Computed properties of Zr2TiMoN4 (I4/mmm)

Zr2TiMoN4 was derived from Zr2TiNbN4 (I4/mmm; itself made from ZrN by substitution) by replacing Nb by Mo.

Method
Structure relaxed by PBEsol in our DFT code. Also run on that structure: the hybrid HSE06 (our DFT code). Relaxed separately: the machine-learned potential SevenNet-0 and r2SCAN (VASP).

Computing times, on virtual CPUs of a shared AMD EPYC server
Method | k-points | One run
PBEsol (our DFT code) | 11×11×11 | 38 s on 1 CPU
r2SCAN (VASP) | 11×11×11 | not given
mBEEF (VASP) | 11×11×11 | not given
HSE06 (our DFT code) | 9×9×9 | 30 s on 8 CPUs
SevenNet-0 | n/a | under 1 s on 1 CPU
One run is the wall time to compute the 8-atom cell from scratch, at fixed geometry with those k-points, plus any analysis of its bands, orbitals and charges, which differs between methods.

A machine-learned potential finds that this structure, once disturbed, distorts and gains at least 12 meV per atom. PBEsol: This metal's phonons change too much with the k-mesh or smearing to give. HSE06 tends to make a metal's bands too wide and its moments too large, so a GGA is often nearer to measurement. The density of states is a broadened average over interpolated bands, and can be 20% or more from the value at the Fermi level itself.

Structure
The crystal is tetragonal (I4/mmm). Its primitive cell in fractional coordinates:
a, b, c = 5.392, 5.392, 5.392 Å; α, β, γ = 131.59°, 131.59°, 70.89°
N 0.2425 0.2425 0
N 0 0.5 0.5
N 0.7575 0.7575 0
N 0.5 0 0.5
Ti 0 0 0
Zr 0.75 0.25 0.5
Zr 0.25 0.75 0.5
Mo 0.5 0.5 0

Stability
At 0 K, PBEsol finds it unstable, with imaginary vibration at the zone centre (down to 108i cm⁻¹).

Properties
Property | PBEsol | HSE06 | SevenNet-0 | r2SCAN
Formation energy (eV/atom) | −1.472 | n/a | −1.286 | −1.508
Volume per atom (Å³) | 10.74 | n/a | 11.18 | 11.02
Bulk modulus (GPa) | 292 | n/a | 262 | n/a
Density of states at E_F (states/eV per atom) | 0.59 | 0.51 | n/a | 0.60
Shear modulus (GPa) | 148 | n/a | 61 | n/a
Debye temperature from elasticity (K) | 673 | n/a | 443 | n/a

It has no band gap in PBEsol, and the states at the Fermi level are mainly Mo d and Ti d. It has none in HSE06 either.